Relaxed structures: Ag4TeSe5

Films of Ag4TeSe5 with (110) faces were cut to different thicknesses. Each has the bulk's composition, and bare surfaces. Indices refer to the conventional cell of the ordered crystal (I4/m). The in-plane lattice was held at the bulk's, and all atoms relaxed.

The (110) surface of Ag4TeSe5 (I4/m), 6.2 Å film, relaxed in r2SCAN:
10
Lattice="5.555 0 0 -2.7775 6.2703 0 0 0 17.9617" pbc="T T F"
Se 0 4.777 6.618
Ag 2.778 4.846 6.656
Se 2.778 2.278 7.477
Ag 0 2.498 7.911
Se 0 0 8.981
Te 2.778 0 8.981
Ag 2.778 3.772 10.051
Se 0 3.993 10.485
Ag 0 1.424 11.305
Se 2.778 1.494 11.344

The (110) surface of Ag4TeSe5 (I4/m), 6.2 Å film, relaxed in PBEsol:
10
Lattice="5.5005 0 0 -2.7503 6.1603 0 0 0 17.9617" pbc="T T F"
Se 0 4.701 6.622
Ag 2.75 4.809 6.673
Se 2.75 2.29 7.499
Ag 0 2.485 7.972
Se 0 0 8.981
Te 2.75 0 8.981
Ag 2.75 3.676 9.99
Se 0 3.87 10.462
Ag 0 1.351 11.289
Se 2.75 1.46 11.34

The (110) surface of Ag4TeSe5 (I4/m), 12.3 Å film, relaxed in r2SCAN:
20
Lattice="5.555 0 0 -2.7775 6.2703 0 0 0 24.1196" pbc="T T F"
Se 0 4.89 6.569
Ag 2.778 4.996 6.607
Se 2.778 2.459 7.598
Ag 0 2.536 7.693
Te 2.778 0.016 8.935
Se 0 0.203 8.93
Ag 2.778 3.725 10.052
Se 0 3.917 10.329
Ag 0 1.212 11.422
Se 2.778 1.332 11.462
Se 2.778 4.938 12.658
Ag 0 5.059 12.697
Se 0 2.353 13.791
Ag 2.778 2.545 14.067
Se 0 6.067 15.19
Te 2.778 6.254 15.185
Ag 0 3.735 16.427
Se 2.778 3.811 16.521
Ag 2.778 1.274 17.512
Se 0 1.381 17.551

The (110) surface of Ag4TeSe5 (I4/m), 12.3 Å film, relaxed in PBEsol:
20
Lattice="5.5005 0 0 -2.7503 6.1603 0 0 0 24.1196" pbc="T T F"
Se 0 4.818 6.638
Ag 2.75 4.951 6.687
Ag 0 2.501 7.746
Se 2.75 2.471 7.681
Te 2.75 0.011 9.001
Se 0 0.215 8.978
Ag 2.75 3.651 10.074
Se 0 3.785 10.365
Ag 0 1.189 11.442
Se 2.75 1.318 11.558
Se 2.75 4.843 12.561
Ag 0 4.972 12.677
Se 0 2.375 13.754
Ag 2.75 2.509 14.046
Se 0 5.945 15.141
Te 2.75 6.149 15.119
Ag 0 3.659 16.373
Se 2.75 3.689 16.438
Ag 2.75 1.21 17.433
Se 0 1.342 17.482

The (110) surface of Ag4TeSe5 (I4/m), 18.5 Å film, relaxed in r2SCAN:
30
Lattice="5.555 0 0 -2.7775 6.2703 0 0 0 30.2775" pbc="T T F"
Se 0 4.848 6.523
Ag 2.778 4.939 6.574
Se 2.778 2.366 7.508
Ag 0 2.489 7.658
Se 0 0.141 8.883
Te 0 6.242 8.853
Ag 2.778 3.732 9.972
Se 0 3.851 10.299
Ag 0 1.251 11.425
Se 2.778 1.367 11.401
Se 2.778 5.01 12.649
Ag 0 5.119 12.644
Se 0 2.5 13.872
Ag 2.778 2.547 13.913
Te 0 0 15.139
Se 2.778 0 15.139
Ag 0 3.723 16.364
Se 2.778 3.771 16.405
Ag 2.778 1.151 17.633
Se 0 1.26 17.629
Se 0 4.903 18.876
Ag 2.778 5.019 18.853
Se 2.778 2.42 19.978
Ag 0 2.538 20.305
Te 2.778 0.028 21.425
Se 2.778 6.13 21.394
Ag 2.778 3.781 22.619
Se 0 3.905 22.77
Ag 0 1.331 23.704
Se 2.778 1.423 23.754

The (110) surface of Ag4TeSe5 (I4/m), 18.5 Å film, relaxed in PBEsol:
30
Lattice="5.5005 0 0 -2.7503 6.1603 0 0 0 30.2775" pbc="T T F"
Se 0 4.798 6.624
Ag 2.75 4.93 6.694
Se 2.75 2.421 7.669
Ag 0 2.49 7.771
Se 0 0.179 8.987
Te 0 6.153 8.966
Ag 2.75 3.69 10.063
Se 0 3.749 10.39
Ag 0 1.225 11.49
Se 2.75 1.344 11.508
Se 2.75 4.896 12.616
Ag 0 5.035 12.682
Se 0 2.511 13.871
Ag 2.75 2.509 13.949
Te 0 0 15.139
Se 2.75 0 15.139
Ag 0 3.651 16.328
Se 2.75 3.649 16.406
Ag 2.75 1.125 17.596
Se 0 1.264 17.661
Se 0 4.816 18.769
Ag 2.75 4.935 18.787
Se 2.75 2.411 19.888
Ag 0 2.47 20.214
Te 2.75 0.007 21.312
Se 2.75 5.981 21.29
Ag 2.75 3.67 22.507
Se 0 3.739 22.609
Ag 0 1.23 23.583
Se 2.75 1.362 23.653
